Computed properties of La5TiSe4 (I4/m)

La5TiSe4 was built from La5RuSe4 (I4/m) by replacing Ru by Ti.

Method
We optimised the atoms and lattice with plane-wave r2SCAN in our DFT code, keeping the symmetry. For comparison we relaxed it with the hybrid HSE06 (our DFT code), PBEsol (our DFT code) and the machine-learned potential PET-OMat-S.

Computing times, on virtual CPUs of a shared AMD EPYC server
Method | k-points | One run
r2SCAN (our DFT code) | 6×6×6 | 2.5 min on 2 CPUs
PBEsol (our DFT code) | 6×6×6 | 1.9 min on 1 CPU
r2SCAN (our DFT code, second run) | 6×6×6 | 2.2 min on 2 CPUs
rMS-RPBEl (VASP) | 6×6×6 | not given
HSE06 (our DFT code) | 6×6×6 | 97 s on 16 CPUs
PET-OMat-S | n/a | under 1 s on 1 CPU
PBEsol+DMFT (w2dynamics) | 6×6×6 | not given
One run is the wall time to compute the 10-atom cell from scratch, at fixed geometry with those k-points, plus any analysis of its bands, orbitals and charges, which differs between methods. DMFT's k-points and times are for primitive cells, which can have fewer atoms, and one run covers its bands and all the iterations of its loop.

r2SCAN tends to overstate a metal's moments. HSE06 tends to make a metal's bands too wide and its moments too large, so a GGA is often nearer to measurement. The density of states is a broadened average over interpolated bands, and can be 20% or more from the value at the Fermi level itself. Bulk La5TiSe4 was computed with parallel spins. At its relaxed geometry under PBEsol, the lower of two antiparallel starts ends within 15 meV per magnetic atom, so the true order is left open. That test may not hold for r2SCAN, which finds much larger moments.

Properties
Property | r2SCAN | HSE06 | PBEsol | PET-OMat-S
Formation energy (eV/atom) | −1.588 | −1.552 | −1.362 | −1.358
Spin moment per atom (μB) | 0.58 | 0.56 | 0.30 | n/a
Volume per atom (Å³) | 29.73 | 29.50 | 27.84 | 29.15
Bulk modulus (GPa) | n/a | n/a | n/a | 54
Density of states at E_F (states/eV per atom) | 0.59 | 0.45 | 0.89 | n/a

It has no band gap in r2SCAN, and the states at the Fermi level are mainly La d. It has none in HSE06 either. Dynamical mean-field theory (PBEsol+DMFT in w2dynamics; U = 3.7 eV and J = 0.57 eV on Ti d; a static U of 3 eV on Se p; no 4f states) describes the paramagnet at 600 K. Such results depend on U and J, and some true Mott insulators stay metals. The paramagnet is a metal whose quasiparticles are damped, so its mass enhancement is rough. It has a mass enhancement of 2.3 and unscreened d moments of up to 1.6 μB.

Stability
At 0 K, PET-OMat-S finds no imaginary vibration in a supercell of 80 atoms.

Structure
The crystal is tetragonal (I4/m). Its primitive cell in extended XYZ format, in Å:
10
Lattice="-4.9031 4.9031 3.0921 4.9031 -4.9031 3.0921 4.9031 4.9031 -3.0921" pbc="T T T"
Se 6.829 0.961 0
Se -1.926 3.942 3.092
Se 0.961 2.977 0
Se 3.942 1.926 3.092
Ti 0 0 3.092
La 0 0 0
La 3.925 1.992 0
La 0.978 2.911 3.092
La 1.992 5.881 0
La 2.911 -0.978 3.092